Relaxed structures: Y2CuS

In Y2CuS, a fraction x of the Cu atoms was replaced by Co. Every composition used one cell of 16 atoms with 4 of these sites, and the atoms and the lattice relaxed.

Y2CuS (P21/m), relaxed in r2SCAN (VASP):
{"group": "P2_1/m", "cell": {"a": 3.894, "b": 3.932, "c": 11.43, "beta": 99.61}, "sites": [["Cu", "2e", 0.4606, 0.25, 0.9266], ["S", "2e", 0.1941, 0.25, 0.3856], ["Y", "2e", 0.0738, 0.25, 0.1399], ["Y", "2e", 0.3132, 0.25, 0.6291]]}

Y2CuS (P21/m), relaxed in PBEsol (GPAW):
{"group": "P2_1/m", "cell": {"a": 3.834, "b": 3.892, "c": 11.292, "beta": 99.72}, "sites": [["Cu", "2e", 0.4624, 0.25, 0.9266], ["S", "2e", 0.1927, 0.25, 0.3845], ["Y", "2e", 0.0716, 0.25, 0.1408], ["Y", "2e", 0.3126, 0.25, 0.6262]]}

Y8CoCu3S4 (Cm), relaxed in PBEsol (GPAW):
{"group": "Cm", "cell": {"a": 7.617, "b": 7.786, "c": 11.231, "beta": 99.76}, "sites": [["Co", "2a", 0.1083, 0, 0.9331], ["Cu", "2a", 0.1059, 0.5, 0.9243], ["Cu", "4b", 0.1433, 0.2502, 0.0731], ["S", "2a", 0.4687, 0, 0.382], ["S", "2a", 0.4731, 0.5, 0.3853], ["S", "4b", 0.279, 0.2505, 0.6158], ["Y", "2a", 0.0305, 0.5, 0.6242], ["Y", "2a", 0.0331, 0, 0.6304], ["Y", "2a", 0.4064, 0, 0.1372], ["Y", "2a", 0.4125, 0.5, 0.1383], ["Y", "4b", 0.2181, 0.2521, 0.3725], ["Y", "4b", 0.3403, 0.2504, 0.8612]]}

Y4CoCuS2 (Pm), relaxed in r2SCAN (VASP):
{"group": "Pm", "cell": {"a": 3.846, "b": 3.961, "c": 11.231, "beta": 99.86}, "sites": [["Co", "1b", 0.4683, 0.5, 0.9367], ["Cu", "1a", 0.5354, 0, 0.0708], ["S", "1a", 0.807, 0, 0.6141], ["S", "1b", 0.1921, 0.5, 0.384], ["Y", "1a", 0.683, 0, 0.3657], ["Y", "1a", 0.9321, 0, 0.8646], ["Y", "1b", 0.0658, 0.5, 0.1316], ["Y", "1b", 0.3163, 0.5, 0.6326]]}

Y4CoCuS2 (started in Pm), relaxed in PBEsol (GPAW):
{"group": "Amm2", "cell": {"a": 3.913, "b": 3.795, "c": 21.867}, "sites": [["Co", "2a", 0, 0, 0.4681], ["Cu", "2b", 0.5, 0, 0.5354], ["S", "2a", 0, 0, 0.1914], ["S", "2b", 0.5, 0, 0.8076], ["Y", "2a", 0, 0, 0.0662], ["Y", "2a", 0, 0, 0.3148], ["Y", "2b", 0.5, 0, 0.6843], ["Y", "2b", 0.5, 0, 0.9318]]}

Y8Co3CuS4 (Cm), relaxed in PBEsol (GPAW):
{"group": "Cm", "cell": {"a": 7.667, "b": 7.683, "c": 11.126, "beta": 99.93}, "sites": [["Co", "2a", 0.3902, 0, 0.0593], ["Co", "4b", 0.3597, 0.2413, 0.9387], ["Cu", "2a", 0.3923, 0.5, 0.0707], ["S", "2a", 0.0283, 0.5, 0.6135], ["S", "2a", 0.0292, 0, 0.6171], ["S", "4b", 0.2211, 0.25, 0.3838], ["Y", "2a", 0.0865, 0, 0.8644], ["Y", "2a", 0.0953, 0.5, 0.8636], ["Y", "2a", 0.4659, 0, 0.3636], ["Y", "2a", 0.4682, 0.5, 0.3724], ["Y", "4b", 0.1585, 0.2499, 0.1342], ["Y", "4b", 0.2827, 0.2498, 0.6311]]}

Y2CoS (P21/m), spin-polarized, relaxed in r2SCAN (VASP):
{"group": "P2_1/m", "cell": {"a": 3.948, "b": 3.863, "c": 11.34, "beta": 100.02}, "sites": [["Co", "2e", 0.474, 0.25, 0.9482], ["S", "2e", 0.1926, 0.25, 0.3848], ["Y", "2e", 0.0681, 0.25, 0.136], ["Y", "2e", 0.3148, 0.25, 0.6299]]}

Y2CoS (P21/m), spin-polarized, relaxed in PBEsol (GPAW):
{"group": "P2_1/m", "cell": {"a": 3.876, "b": 3.814, "c": 11.127, "beta": 100.03}, "sites": [["Co", "2e", 0.4732, 0.75, 0.9463], ["S", "2e", 0.192, 0.75, 0.3842], ["Y", "2e", 0.0676, 0.75, 0.1354], ["Y", "2e", 0.3155, 0.75, 0.6308]]}
